Relaxed structures: Pd3Si4

Biaxial strain was applied to Pd3Si4 in the (0001) plane. Positive strain is tensile. The atoms and the rest of the lattice relaxed, so that the only stress is the imposed one.

Pd3Si4 (R-3m), -2.4% biaxial strain in the (0001) plane, relaxed in r2SCAN (VASP):
{"group": "R-3m", "cell": {"a": 3.708, "c": 27.206}, "sites": [["Pd", "3a", 0, 0, 0], ["Pd", "6c", 0, 0, 0.0983], ["Si", "6c", 0, 0, 0.1893], ["Si", "6c", 0, 0, 0.3811]]}

Pd3Si4 (R-3m), -2.4% biaxial strain in the (0001) plane, relaxed in PBEsol (VASP):
{"group": "R-3m", "cell": {"a": 3.7, "c": 26.848}, "sites": [["Pd", "3a", 0, 0, 0], ["Pd", "6c", 0, 0, 0.0989], ["Si", "6c", 0, 0, 0.1913], ["Si", "6c", 0, 0, 0.381]]}

Pd3Si4 (R-3m), -1.2% biaxial strain in the (0001) plane, relaxed in r2SCAN (VASP):
{"group": "R-3m", "cell": {"a": 3.753, "c": 26.789}, "sites": [["Pd", "3a", 0, 0, 0], ["Pd", "6c", 0, 0, 0.0992], ["Si", "6c", 0, 0, 0.1909], ["Si", "6c", 0, 0, 0.3811]]}

Pd3Si4 (R-3m), -1.2% biaxial strain in the (0001) plane, relaxed in PBEsol (VASP):
{"group": "R-3m", "cell": {"a": 3.745, "c": 26.505}, "sites": [["Pd", "3a", 0, 0, 0], ["Pd", "6c", 0, 0, 0.0995], ["Si", "6c", 0, 0, 0.1925], ["Si", "6c", 0, 0, 0.381]]}

Pd3Si4 (R-3m), +1.2% biaxial strain in the (0001) plane, relaxed in r2SCAN (VASP):
{"group": "R-3m", "cell": {"a": 3.844, "c": 26.215}, "sites": [["Pd", "3a", 0, 0, 0], ["Pd", "6c", 0, 0, 0.1006], ["Si", "6c", 0, 0, 0.1934], ["Si", "6c", 0, 0, 0.3814]]}

Pd3Si4 (R-3m), +1.2% biaxial strain in the (0001) plane, relaxed in PBEsol (VASP):
{"group": "R-3m", "cell": {"a": 3.836, "c": 25.983}, "sites": [["Pd", "3a", 0, 0, 0], ["Pd", "6c", 0, 0, 0.1006], ["Si", "6c", 0, 0, 0.1946], ["Si", "6c", 0, 0, 0.3814]]}

Pd3Si4 (R-3m), +2.4% biaxial strain in the (0001) plane, relaxed in r2SCAN (VASP):
{"group": "R-3m", "cell": {"a": 3.89, "c": 25.995}, "sites": [["Pd", "3a", 0, 0, 0], ["Pd", "6c", 0, 0, 0.1011], ["Si", "6c", 0, 0, 0.1945], ["Si", "6c", 0, 0, 0.3817]]}

Pd3Si4 (R-3m), +2.4% biaxial strain in the (0001) plane, relaxed in PBEsol (VASP):
{"group": "R-3m", "cell": {"a": 3.882, "c": 25.775}, "sites": [["Pd", "3a", 0, 0, 0], ["Pd", "6c", 0, 0, 0.1011], ["Si", "6c", 0, 0, 0.1955], ["Si", "6c", 0, 0, 0.3816]]}

Pd3Si4 (R-3m), +2.4% biaxial strain in the (0001) plane, other dimensions held, relaxed in r2SCAN (VASP):
{"group": "R-3m", "cell": {"a": 3.89, "c": 26.478}, "sites": [["Pd", "3a", 0, 0, 0], ["Pd", "6c", 0, 0, 0.1007], ["Si", "6c", 0, 0, 0.1934], ["Si", "6c", 0, 0, 0.3812]]}

Pd3Si4 (R-3m), +2.4% biaxial strain in the (0001) plane, other dimensions held, relaxed in PBEsol (VASP):
{"group": "R-3m", "cell": {"a": 3.882, "c": 26.224}, "sites": [["Pd", "3a", 0, 0, 0], ["Pd", "6c", 0, 0, 0.1008], ["Si", "6c", 0, 0, 0.1947], ["Si", "6c", 0, 0, 0.3812]]}
